Computed properties of SbTaAs2Cl2 (P3m1)

SbTaAs2Cl2 was modelled from SbNbP2Cl2 (P3m1; itself made from WS2 by substitution) by replacing P by As, then replacing Nb by Ta.

How was it computed?
PBE+D3(BJ): plane-wave DFT (VASP), gave the structure

Computing times, on virtual CPUs of a shared server
Method | k-points | One run
PBE+D3(BJ) (VASP) | 12×12×3 | 3.1 min on 1 CPU
r2SCAN+rVV10 (VASP) | 12×12×3 | 7.2 min on 2 CPUs
One run is the wall time to compute the 6-atom cell from scratch, at fixed geometry with those k-points, plus any analysis of its bands, orbitals and charges, which differs between methods.

A machine-learned potential finds that this structure, once disturbed, distorts and gains at least 118 meV per atom. The density of states is a broadened average over interpolated bands, and can be 20% or more from the value at the Fermi level itself.

Where are the atoms?
The crystal is trigonal (P3m1). Its primitive cell in fractional coordinates:
a, b, c = 3.479, 3.479, 12.921 Å; α, β, γ = 90°, 90°, 120°
As 0.3333 0.6667 0.8825
As 0.6667 0.3333 0.3922
Cl 0.3333 0.6667 0.6289
Cl 0.6667 0.3333 0.0854
Ta 0.6667 0.3333 0.7608
Sb 0.3333 0.6667 0.2503

What does the calculation predict?
Method | Formation energy (eV/atom) | Volume per atom (Å³) | Density of states at E_F (states/eV per atom)
PBE+D3(BJ) | −0.240 | 22.57 | 0.78

It has no band gap in PBE+D3(BJ), and the states at the Fermi level are mainly Ta d and As p.